Relaxed structures: Nb4AlTe8

Films of Nb4AlTe8 with (001) faces were cut to different thicknesses. Each has the bulk's composition, and bare surfaces. Indices refer to the conventional cell of the ordered crystal (F-43m). The in-plane lattice was held at the bulk's, and all atoms relaxed.

Nb4AlTe8 (F-43m), relaxed in PBE (Quantum ESPRESSO):
{"group": "F-43m", "cell": {"a": 11.272}, "sites": [["Al", "4d", 0.25, 0.25, 0.75], ["Nb", "16e", 0.1501, 0.1501, 0.1501], ["Te", "16e", 0.1129, 0.1129, 0.3871], ["Te", "16e", 0.1135, 0.1135, 0.8865]]}

The (001) surface of Nb4AlTe8 (F-43m), 5.6 Å film, relaxed in PBE (Quantum ESPRESSO):
13
Lattice="7.9708 0 0 0 7.9708 0 0 0 16.0765" pbc="T T F"
Te 3.985 1.951 6.154
Te 3.985 6.019 6.154
Te 0 1.754 6.547
Te 0 6.217 6.547
Nb 2.266 0 7.171
Nb 5.704 0 7.171
Al 0 3.985 8.038
Nb 3.985 1.719 8.906
Nb 3.985 6.252 8.906
Te 2.231 3.985 9.529
Te 5.74 3.985 9.529
Te 2.034 0 9.923
Te 5.937 0 9.923

The (001) surface of Nb4AlTe8 (F-43m), 11.2 Å film, relaxed in PBE (Quantum ESPRESSO):
26
Lattice="7.9708 0 0 0 7.9708 0 0 0 21.6951" pbc="T T F"
Te 3.985 2.077 6.438
Te 3.985 5.893 6.438
Te 0 1.748 6.454
Te 0 6.223 6.454
Nb 2.278 0 7.111
Nb 5.693 0 7.111
Al 0 3.985 7.96
Nb 3.985 1.548 9.18
Nb 3.985 6.423 9.18
Te 2.187 3.985 9.538
Te 5.783 3.985 9.538
Te 1.784 0 9.714
Te 6.186 0 9.714
Te 0 1.784 11.982
Te 0 6.186 11.982
Te 3.985 2.187 12.157
Te 3.985 5.783 12.157
Nb 1.548 3.985 12.515
Nb 6.423 3.985 12.515
Al 3.985 0 13.735
Nb 0 2.278 14.584
Nb 0 5.693 14.584
Te 1.748 0 15.241
Te 6.223 0 15.241
Te 2.077 3.985 15.257
Te 5.893 3.985 15.257

The (001) surface of Nb4AlTe8 (F-43m), 16.9 Å film, relaxed in PBE (Quantum ESPRESSO):
39
Lattice="7.9708 0 0 0 7.9708 0 0 0 27.3138" pbc="T T F"
Te 0 1.756 6.433
Te 3.985 2.053 6.402
Te 3.985 5.918 6.402
Te 0 6.215 6.433
Nb 2.259 0 7.113
Nb 5.712 0 7.113
Al 0 3.985 7.946
Nb 3.985 1.523 9.146
Nb 3.985 6.448 9.146
Te 2.186 3.985 9.517
Te 5.785 3.985 9.517
Te 1.766 0 9.719
Te 6.205 0 9.719
Te 0 1.802 12.135
Te 3.985 2.179 12.107
Te 3.985 5.792 12.107
Te 0 6.169 12.135
Nb 1.595 3.985 12.504
Nb 6.376 3.985 12.504
Al 3.985 0 13.657
Nb 0 2.39 14.81
Nb 0 5.581 14.81
Te 1.806 0 15.207
Te 6.165 0 15.207
Te 2.184 3.985 15.179
Te 5.787 3.985 15.179
Te 3.985 2.22 17.595
Te 3.985 5.751 17.595
Te 0 1.799 17.797
Te 0 6.171 17.797
Nb 2.463 0 18.168
Nb 5.508 0 18.168
Al 0 3.985 19.368
Nb 3.985 1.726 20.201
Nb 3.985 6.244 20.201
Te 1.933 0 20.911
Te 6.038 0 20.911
Te 2.23 3.985 20.881
Te 5.741 3.985 20.881
